Relaxed structures: PbZnS2

Hydrostatic pressure was applied to PbZnS2. The atoms and the lattice relaxed at each pressure.

PbZnS2 (P-6m2), unstable to distortion according to a learned potential, relaxed in rev-vdW-DF2 (VASP):
{"group": "P-6m2", "cell": {"a": 3.886, "c": 17.328}, "sites": [["Pb", "2i", "2/3", "1/3", 0.3813], ["S", "2h", "1/3", "2/3", 0.2959], ["S", "2i", "2/3", "1/3", 0.1164], ["Zn", "2g", 0, 0, 0.1205]]}

PbZnS2 (P-6m2), at 0.5 GPa, relaxed in rev-vdW-DF2 (VASP):
{"group": "P-6m2", "cell": {"a": 3.874, "c": 16.894}, "sites": [["Pb", "2i", "2/3", "1/3", 0.3823], ["S", "2h", "1/3", "2/3", 0.2946], ["S", "2i", "2/3", "1/3", 0.115], ["Zn", "2g", 0, 0, 0.122]]}

PbZnS2 (P-6m2), at 1 GPa, relaxed in rev-vdW-DF2 (VASP):
{"group": "P-6m2", "cell": {"a": 3.863, "c": 16.595}, "sites": [["Pb", "2i", "2/3", "1/3", 0.3826], ["S", "2h", "1/3", "2/3", 0.2931], ["S", "2i", "2/3", "1/3", 0.1138], ["Zn", "2g", 0, 0, 0.1224]]}

PbZnS2 (P-6m2), at 1.5 GPa, relaxed in rev-vdW-DF2 (VASP):
{"group": "P-6m2", "cell": {"a": 3.852, "c": 16.35}, "sites": [["Pb", "2i", "2/3", "1/3", 0.383], ["S", "2h", "1/3", "2/3", 0.2918], ["S", "2i", "2/3", "1/3", 0.1126], ["Zn", "2g", 0, 0, 0.1232]]}
